Relaxed structures: In5Al2Sb7

In In5Al2Sb7, one Sb atom in 14 (site 3 of 4) was replaced by Si, As or Sn. All runs used one cell of 28 atoms, in which the atoms and the lattice relaxed.

Si substituting for Sb (site 3 of 4) in In5Al2Sb7 (Imm2), 1 in 14, relaxed in r2SCAN:
28
Lattice="4.5349 -0.0014 6.4036 4.5081 0.0015 -6.3846 2.2676 15.8867 3.1981" pbc="T T T"
Sb 4.516 0.006 -4.862
In 6.611 9.16 -3.311
In 6.767 4.497 -3.162
Al 6.765 13.662 -3.167
Sb 6.82 6.865 -1.644
Sb 6.816 11.463 -1.649
Sb 6.781 2.236 -1.454
Sb 2.258 2.251 -1.46
Al 4.517 2.206 0.027
Al 9.037 2.234 0.043
In 4.52 6.765 -0.029
In 4.52 11.381 -0.016
In 9.04 15.847 0.049
In 4.519 15.875 0.035
In 9.037 6.942 0.123
In 9.038 11.211 0.109
Sb 4.53 4.402 1.544
Sb 9.051 4.456 1.536
Sb 4.529 9.071 1.593
Si 9.053 9.081 1.573
Sb 4.526 13.619 1.736
Sb 9.049 13.572 1.731
In 6.943 9.157 3.081
In 6.791 4.504 3.232
Al 6.789 13.651 3.225
Sb 6.766 11.456 4.746
Sb 6.795 15.873 4.732
Sb 6.763 6.867 4.754

Si substituting for Sb (site 3 of 4) in In5Al2Sb7 (Imm2), 1 in 14, relaxed in PBEsol:
28
Lattice="4.5146 -0.0007 6.3667 4.4864 0.0009 -6.3467 2.2576 15.8078 3.1813" pbc="T T T"
Sb 4.494 0.006 -4.828
In 6.58 9.117 -3.288
In 6.734 4.478 -3.143
Al 6.732 13.594 -3.148
Sb 6.792 6.834 -1.632
Sb 6.787 11.402 -1.634
Sb 2.247 2.24 -1.455
Sb 6.75 2.226 -1.448
Al 4.496 2.196 0.026
Al 8.995 2.223 0.042
In 4.499 6.734 -0.03
In 4.498 11.319 -0.015
In 4.498 15.794 0.038
In 8.996 6.905 0.124
In 8.996 11.152 0.111
In 8.998 15.768 0.052
Sb 4.509 4.387 1.537
Sb 9.009 4.438 1.528
Sb 4.508 9.023 1.592
Si 9.011 9.033 1.567
Sb 4.505 13.546 1.726
Sb 9.007 13.5 1.718
In 6.912 9.114 3.066
In 6.761 4.485 3.213
Al 6.759 13.583 3.207
Sb 6.73 6.836 4.727
Sb 6.732 11.395 4.723
Sb 6.765 15.795 4.711

As substituting for Sb (site 3 of 4) in In5Al2Sb7 (Imm2), 1 in 14, relaxed in r2SCAN:
28
Lattice="4.5354 -0.002 6.41 4.5356 0.002 -6.4101 2.2677 15.8531 3.2001" pbc="T T T"
Sb 4.536 0.019 -4.874
In 6.708 9.136 -3.307
In 2.267 0.002 -3.184
In 6.806 4.459 -3.192
Al 6.807 13.651 -3.19
Sb 6.806 6.834 -1.661
Sb 6.808 11.45 -1.664
Sb 2.267 2.245 -1.455
Sb 6.804 2.218 -1.458
Al 4.535 2.189 0.013
Al 9.071 2.24 0.019
In 4.536 6.719 -0.022
In 9.07 6.872 0.025
In 9.071 11.263 0.035
In 4.535 11.392 -0.012
In 9.071 15.811 0.022
Sb 9.07 4.453 1.542
Sb 4.536 4.369 1.55
Sb 4.536 9.054 1.551
As 9.071 9.067 1.55
Sb 9.071 13.547 1.742
Sb 4.535 13.612 1.742
In 6.9 9.133 3.101
In 6.801 4.474 3.218
Al 6.799 13.63 3.218
Sb 6.798 11.437 4.747
Sb 6.803 15.837 4.737
Sb 6.801 6.84 4.752

As substituting for Sb (site 3 of 4) in In5Al2Sb7 (Imm2), 1 in 14, relaxed in PBEsol:
28
Lattice="4.5169 -0.0018 6.3747 4.5168 0.002 -6.3746 2.2587 15.7723 3.1827" pbc="T T T"
Sb 4.517 0.021 -4.843
In 6.681 9.091 -3.289
In 2.258 0.002 -3.166
In 6.778 4.437 -3.174
Al 6.779 13.584 -3.174
Sb 6.778 6.8 -1.652
Sb 6.781 11.39 -1.653
Sb 6.776 2.206 -1.452
Sb 2.257 2.234 -1.449
Al 4.516 2.177 0.01
Al 9.034 2.23 0.018
In 4.517 6.684 -0.022
In 9.033 6.837 0.024
In 9.034 11.202 0.033
In 4.517 11.332 -0.013
In 9.034 15.728 0.022
Sb 4.518 4.349 1.544
Sb 9.033 4.435 1.535
Sb 4.518 9.007 1.544
As 9.035 9.019 1.543
Sb 4.516 13.542 1.731
Sb 9.034 13.474 1.731
In 6.872 9.088 3.084
In 6.773 4.453 3.2
Al 6.771 13.561 3.198
Sb 6.773 6.807 4.726
Sb 6.769 11.377 4.723
Sb 6.775 15.756 4.716

Sn substituting for Sb (site 3 of 4) in In5Al2Sb7 (Imm2), 1 in 14, relaxed in r2SCAN:
28
Lattice="4.5743 0.0001 6.4199 4.5494 0.0001 -6.4023 2.2875 15.997 3.2099" pbc="T T T"
In 6.833 0.014 -3.181
In 6.833 4.508 -3.193
In 6.808 9.227 -3.211
Al 6.831 13.773 -3.192
Sb 6.842 15.983 -1.661
Sb 6.87 6.864 -1.642
Sb 6.866 11.591 -1.644
Sb 2.279 2.252 -1.463
Sb 6.841 2.265 -1.453
Al 4.559 2.226 0.015
Al 9.118 2.192 0.02
In 4.563 6.797 -0.024
In 4.562 11.489 -0.011
In 4.559 15.989 0.022
In 9.116 6.783 0.072
In 9.117 11.465 0.074
Sb 4.567 0.008 1.539
Sb 4.568 4.425 1.549
Sb 9.131 4.377 1.558
Sb 4.564 9.141 1.567
Sn 9.14 9.123 1.569
Sb 4.567 13.732 1.744
Sb 9.13 13.76 1.748
In 6.847 4.503 3.223
In 6.866 9.229 3.19
Al 6.848 13.786 3.221
Sb 6.835 6.869 4.768
Sb 6.837 11.592 4.763

Sn substituting for Sb (site 3 of 4) in In5Al2Sb7 (Imm2), 1 in 14, relaxed in PBEsol:
28
Lattice="4.5515 0.0004 6.3783 4.5335 -0.0001 -6.3656 2.2763 15.9126 3.1898" pbc="T T T"
In 6.808 0.017 -3.165
In 6.807 4.49 -3.178
In 6.784 9.18 -3.196
Al 6.804 13.698 -3.179
Sb 6.843 6.833 -1.634
Sb 6.838 11.524 -1.633
Sb 6.814 15.895 -1.648
Sb 2.27 2.242 -1.458
Sb 6.812 2.257 -1.45
Al 4.54 2.215 0.011
Al 9.081 2.176 0.012
In 4.543 6.761 -0.03
In 4.542 11.423 -0.016
In 4.541 15.904 0.022
In 9.081 6.742 0.067
In 9.082 11.403 0.07
Sb 4.547 0.009 1.532
Sb 4.548 4.408 1.539
Sb 9.09 4.353 1.546
Sb 4.545 9.09 1.558
Sn 9.096 9.071 1.557
Sb 4.546 13.654 1.729
Sb 9.089 13.687 1.73
In 6.818 4.484 3.199
In 6.839 9.184 3.17
Al 6.818 13.714 3.196
Sb 6.798 6.835 4.736
Sb 6.801 11.53 4.736
